Relaxed structures: NbMo3N4

Biaxial strain was applied to NbMo3N4 in the (10-10) plane. Positive strain is tensile. The atoms and the rest of the lattice relaxed, so that the only stress is the imposed one.

NbMo3N4 (P-6m2), relaxed in r2SCAN (VASP):
{"group": "P-6m2", "cell": {"a": 2.875, "c": 11.433}, "sites": [["Mo", "1b", 0, 0, 0.5], ["Mo", "2g", 0, 0, 0.2505], ["N", "2h", "1/3", "2/3", 0.1254], ["N", "2i", "2/3", "1/3", 0.3818], ["Nb", "1a", 0, 0, 0]]}

NbMo3N4 (P-6m2), -2% biaxial strain in the (10-10) plane, relaxed in r2SCAN (VASP):
{"group": "Amm2", "cell": {"a": 11.205, "b": 2.818, "c": 5.052}, "sites": [["Mo", "2b", 0.5, 0, 0.0023], ["Mo", "4c", 0.2511, 0, 0.9986], ["N", "4c", 0.1254, 0, 0.3299], ["N", "4c", 0.3807, 0, 0.6712], ["Nb", "2a", 0, 0, 0.9985]]}

NbMo3N4 (P-6m2), -2% biaxial strain in the (10-10) plane, relaxed in PBEsol (VASP):
{"group": "Amm2", "cell": {"a": 11.111, "b": 2.8, "c": 5.022}, "sites": [["Mo", "2b", 0.5, 0, 0.002], ["Mo", "4c", 0.2514, 0, 0.9989], ["N", "4c", 0.1258, 0, 0.3297], ["N", "4c", 0.38, 0, 0.6711], ["Nb", "2a", 0, 0, 0.9987]]}

NbMo3N4 (P-6m2), -1% biaxial strain in the (10-10) plane, relaxed in r2SCAN (VASP):
{"group": "Amm2", "cell": {"a": 11.32, "b": 2.846, "c": 5.015}, "sites": [["Mo", "2b", 0.5, 0, 0.0012], ["Mo", "4c", 0.2508, 0, 0.9992], ["N", "4c", 0.1254, 0, 0.3317], ["N", "4c", 0.3812, 0, 0.6689], ["Nb", "2a", 0, 0, 0.9993]]}

NbMo3N4 (P-6m2), -1% biaxial strain in the (10-10) plane, relaxed in PBEsol (VASP):
{"group": "Amm2", "cell": {"a": 11.224, "b": 2.829, "c": 4.984}, "sites": [["Mo", "2b", 0.5, 0, 0.001], ["Mo", "4c", 0.2512, 0, 0.9994], ["N", "4c", 0.1258, 0, 0.3316], ["N", "4c", 0.3804, 0, 0.6688], ["Nb", "2a", 0, 0, 0.9994]]}

NbMo3N4 (P-6m2), +1% biaxial strain in the (10-10) plane, relaxed in r2SCAN (VASP):
{"group": "Amm2", "cell": {"a": 11.548, "b": 2.904, "c": 4.947}, "sites": [["Mo", "2b", 0.5, 0, 0.0012], ["Mo", "4c", 0.2501, 0, 0.9993], ["N", "4c", 0.1255, 0, 0.6651], ["N", "4c", 0.3824, 0, 0.3353], ["Nb", "2a", 0, 0, 0.9993]]}

NbMo3N4 (P-6m2), +1% biaxial strain in the (10-10) plane, relaxed in PBEsol (VASP):
{"group": "Amm2", "cell": {"a": 11.451, "b": 2.886, "c": 4.916}, "sites": [["Mo", "2b", 0.5, 0, 0.001], ["Mo", "4c", 0.2507, 0, 0.9994], ["N", "4c", 0.1259, 0, 0.6651], ["N", "4c", 0.3812, 0, 0.3353], ["Nb", "2a", 0, 0, 0.9994]]}

NbMo3N4 (P-6m2), +2% biaxial strain in the (10-10) plane, relaxed in r2SCAN (VASP):
{"group": "Amm2", "cell": {"a": 11.663, "b": 2.933, "c": 4.917}, "sites": [["Mo", "2b", 0.5, 0, 0.0023], ["Mo", "4c", 0.2497, 0, 0.999], ["N", "4c", 0.1255, 0, 0.6637], ["N", "4c", 0.3831, 0, 0.3368], ["Nb", "2a", 0, 0, 0.9986]]}

NbMo3N4 (P-6m2), +2% biaxial strain in the (10-10) plane, relaxed in PBEsol (VASP):
{"group": "Amm2", "cell": {"a": 11.564, "b": 2.915, "c": 4.886}, "sites": [["Mo", "2b", 0.5, 0, 0.9981], ["Mo", "4c", 0.2504, 0, 0.001], ["N", "4c", 0.126, 0, 0.3363], ["N", "4c", 0.3817, 0, 0.6631], ["Nb", "2a", 0, 0, 0.0012]]}

NbMo3N4 (P-6m2), +2% biaxial strain in the (10-10) plane, other dimensions held, relaxed in r2SCAN (VASP):
{"group": "Amm2", "cell": {"a": 11.663, "b": 2.933, "c": 4.98}, "sites": [["Mo", "2b", 0.5, 0, 0.0015], ["Mo", "4c", 0.2497, 0, 0.9993], ["N", "4c", 0.1254, 0, 0.665], ["N", "4c", 0.3832, 0, 0.3354], ["Nb", "2a", 0, 0, 0.9991]]}

NbMo3N4 (P-6m2), +2% biaxial strain in the (10-10) plane, other dimensions held, relaxed in PBEsol (VASP):
{"group": "Amm2", "cell": {"a": 11.564, "b": 2.915, "c": 4.949}, "sites": [["Mo", "2b", 0.5, 0, 0.9988], ["Mo", "4c", 0.2505, 0, 0.0007], ["N", "4c", 0.1259, 0, 0.335], ["N", "4c", 0.3818, 0, 0.6646], ["Nb", "2a", 0, 0, 0.0007]]}
